Crystal record: C4H3As3 (Pc)

This crystal was derived from C4H3N3 (Pc) by replacing N by As.

Structure relaxed by HSE06+D3 in the program VASP. Also run on that structure: SCAN+rVV10 (VASP). Relaxed separately: r2SCAN+D3(BJ) (our DFT code).

Computing times, on virtual CPUs of a shared AMD EPYC server
Method | k-points | One run
HSE06+D3 (VASP) | 3×4×2 | not given
r2SCAN+D3(BJ) (our DFT code) | 4×5×2 | 1.9 min on 1 CPU
SCAN+rVV10 (VASP) | 4×5×2 | not given
r2SCAN+D4 (our DFT code) | 4×5×2 | 53 s on 1 CPU
DD-RSH-CAM (VASP) | 2×3×1 | not given
One run is the wall time to compute the 20-atom cell from scratch, at fixed geometry with those k-points, plus any analysis of its bands, orbitals and charges, which differs between methods. One run of DD-RSH-CAM (VASP) leaves out the run for its permittivity. Semilocal runs correct the energies, forces and stresses of HSE06+D3 (VASP) for a coarse k-mesh, and a single run's time leaves them out.

An atom moved by 0.9 Å as the cell relaxed, so its bonds may not be those that it was built with. The cell's proportions changed by 37% as it relaxed. The formation energy's elemental references include diamond-cubic C. HSE06+D3 (VASP): In tests on layered crystals, this functional mostly had a layer's own lattice within 1%, but put the layers 2 to 3% too far apart. SCAN+rVV10 is the meta-GGA SCAN with nonlocal correlation for dispersion forces. SCAN+rVV10 typically makes a semiconductor's gap 0.8 eV too narrow. The HSE06+D3 k-mesh is coarse, which can put its gap about 0.05 eV off. A review of the runs doubts the band gap from DD-RSH-CAM (VASP), as the step to a band edge, which was taken from another method's bands, may not hold here.

Property | Method and value
Band gap (eV) | HSE06+D3 gives 2.84, r2SCAN+D3(BJ) gives 1.98, SCAN+rVV10 gives 2.23
Formation energy (eV/atom) | r2SCAN+D3(BJ) gives 0.558
Volume per atom (Å³) | HSE06+D3 gives 18.12, r2SCAN+D3(BJ) gives 16.55
Harmonic-mean electron mass (m_e) | r2SCAN+D3(BJ) gives 1.913

In HSE06+D3 the gap is indirect; the conduction edge is mainly C p and As p. The hybrid DD-RSH-CAM in the program VASP disagrees on the band gap, giving 3.58 eV. The machine-learned potential SevenNet-l3i5+D3(BJ) has no result, as it relaxes the crystal to another structure.

In r2SCAN+D3(BJ) it is unstable against its elements.

The crystal is monoclinic, Pc (No. 7), with a = 5.740 Å, b = 4.447 Å, c = 14.257 Å, β = 95.2°. Its sites are H 2a (0.971, 0.075, 0.2139), 2a (0.495, 0.183, 0.1030), 2a (0.211, 0.631, 0.0736); C 2a (0.538, 0.239, 0.9133), 2a (0.679, 0.086, 0.9829), 2a (0.644, 0.076, 0.0755), 2a (0.055, 0.232, 0.5602); As 2a (0.386, 0.581, 0.3257), 2a (0.847, 0.175, 0.6555), 2a (0.955, 0.124, 0.4430).